Relaxed structures: Li2CdSb

The outermost plane of Cd on both faces of a (110) film of Li2CdSb was replaced by Mg, Zn or Tl. The film has 12 atoms in its cell. They relaxed, at the in-plane lattice that an earlier step gave it.

A (110) film of Li2CdSb, about 7 Å thick, relaxed in PBEsol (GPAW):
12
Lattice="4.737 0 0 0 6.6992 0 0 0 17.7368" pbc="T T F"
Li 0 1.562 6.423
Li 0 5.137 6.423
Sb 2.369 0 6.469
Cd 2.369 3.35 6.615
Cd 0 0 8.868
Li 2.369 1.58 8.868
Sb 0 3.35 8.868
Li 2.369 5.119 8.868
Cd 2.369 3.35 11.122
Sb 2.369 0 11.268
Li 0 1.562 11.314
Li 0 5.137 11.314

A (110) film of Li2CdSb, about 7 Å thick, with Mg for the outermost Cd, relaxed in PBEsol (GPAW):
12
Lattice="4.737 0 0 0 6.6992 0 0 0 17.8789" pbc="T T F"
Sb 2.369 0 6.534
Li 0 1.507 6.533
Li 0 5.192 6.533
Mg 2.369 3.35 6.63
Cd 0 0 8.939
Li 2.369 1.54 8.939
Sb 0 3.35 8.939
Li 2.369 5.159 8.939
Mg 2.369 3.35 11.249
Sb 2.369 0 11.345
Li 0 1.507 11.346
Li 0 5.192 11.346

A (110) film of Li2CdSb, about 7 Å thick, with Zn for the outermost Cd, relaxed in PBEsol (GPAW):
12
Lattice="4.737 0 0 0 6.6992 0 0 0 17.8789" pbc="T T F"
Li 0 1.61 6.529
Li 0 5.089 6.529
Sb 2.369 0 6.581
Zn 2.369 3.35 6.863
Cd 0 0 8.939
Li 2.369 1.589 8.939
Sb 0 3.35 8.939
Li 2.369 5.11 8.939
Zn 2.369 3.35 11.016
Sb 2.369 0 11.298
Li 0 1.61 11.35
Li 0 5.089 11.35

A (110) film of Li2CdSb, about 7 Å thick, with Tl for the outermost Cd, relaxed in PBEsol (GPAW):
12
Lattice="4.737 0 0 0 6.6992 0 0 0 17.8789" pbc="T T F"
Tl 2.369 3.35 6.231
Li 0 1.565 6.592
Li 0 5.134 6.592
Sb 2.369 0 6.672
Cd 0 0 8.939
Li 2.369 1.707 8.939
Sb 0 3.35 8.939
Li 2.369 4.992 8.939
Sb 2.369 0 11.207
Li 0 1.565 11.287
Li 0 5.134 11.287
Tl 2.369 3.35 11.648
